Magnetic moments of Ba3Fe3In2 (P63/mmc)

The starting structure is that of Ba3Ga2Al3 (P63/mmc), with Al replaced by Fe, and Ga replaced by In.

Method
VASP relaxed the atoms and the lattice in PBE, with PBE PAW potentials (Fe_pv, In_d, Ba_sv_GW), a 520 eV cutoff, Gaussian smearing of 0.1 eV and 5×5×2 k-points along the computed cell's own vectors. The spins are collinear and spin–orbit coupling is left out, so no moment has an orbital part. An atom's moment is the part within a sphere round it, so the atoms' moments needn't add up to the cell's. In a test, such moments on V to Ni lay typically 0.2 to 0.4 μB from measured ordered moments. In a test, a search of spin orders like the one below ended with antiparallel spins for three in four known antiferromagnets, and with parallel ones for seven in eight ferromagnets.

Computing times, on virtual CPUs of a shared Intel Xeon server
Method | k-points | Work | Runs | Total CPU time
PBE (VASP) | 5×5×2 | 1 cell of 16 atoms, relaxed | 6 | 7.3 h
A total includes any relaxation, mostly from another method's geometry, and further runs for band edges, spin states, other properties or references, whose cells and meshes can differ.

The PBE formation energy is against the pure elements, each relaxed by the same method, and has no fitted corrections. In a test on known compounds, such values lay typically 0.05 eV per atom from measured enthalpies, and over 0.18 in one case of ten.

Structure
The crystal is hexagonal, P63/mmc (No. 194), with a = 6.244 Å, c = 13.745 Å. These and the sites are of the conventional cell, and the computed one has 16 atoms.

Element | Site | Position | Spin moment in PBE (μB)
Fe | 6h | 0.1210, 0.2419, 1/4 | 2.36
In | 4f | 1/3, 2/3, 0.1360 | −0.08
Ba | 4f | 2/3, 1/3, 0.1228 | −0.04
Ba | 2a | 0, 0, 0 | −0.05

Results
Property | Method and value
Net spin moment of the 16-atom cell | PBE gives 12.19 μB
Formation energy | PBE gives 0.120 eV/atom
Volume | PBE gives 29.00 Å³ per atom

In PBE the state given has parallel spins, and no gap or one of under 0.1 eV. Its spins started with sizes of 3 μB on Fe. The crystal was first relaxed from a start with parallel spins, and two other patterns of signs were then tried at that geometry. The first state is the one given. The nearest other had antiparallel spins that cancel, and lay 8 meV per atom of Fe above it. So small a difference leaves the true order open. The relaxation kept the symmetry of the atoms and their starting spins. Any distortions of under 0.02 Å were then averaged out.

As the formation energy is positive, the crystal is unstable against its elements in this method.